Relaxed structures: TaNbC2

Biaxial strain was applied to TaNbC2 in the (0001) plane. Positive strain is tensile. The atoms and the rest of the lattice relaxed, so that the only stress is the imposed one.

TaNbC2 (P-6), -0.8% biaxial strain in the (0001) plane, relaxed in PBEsol:
{"group": "P-6", "cell": {"a": 5.206, "c": 6.042}, "sites": [["C", "6l", 0.0763, 0.3332, 0.2526], ["Nb", "1a", 0, 0, 0], ["Nb", "1c", "1/3", "2/3", 0], ["Nb", "1d", "1/3", "2/3", 0.5], ["Ta", "1b", 0, 0, 0.5], ["Ta", "2i", "2/3", "1/3", 0.2354]]}

TaNbC2 (P-6), -1.6% biaxial strain in the (0001) plane, relaxed in PBEsol:
{"group": "P-6", "cell": {"a": 5.164, "c": 6.079}, "sites": [["C", "6l", 0.0798, 0.3332, 0.2525], ["Nb", "1a", 0, 0, 0], ["Nb", "1c", "1/3", "2/3", 0], ["Nb", "1d", "1/3", "2/3", 0.5], ["Ta", "1b", 0, 0, 0.5], ["Ta", "2i", "2/3", "1/3", 0.235]]}
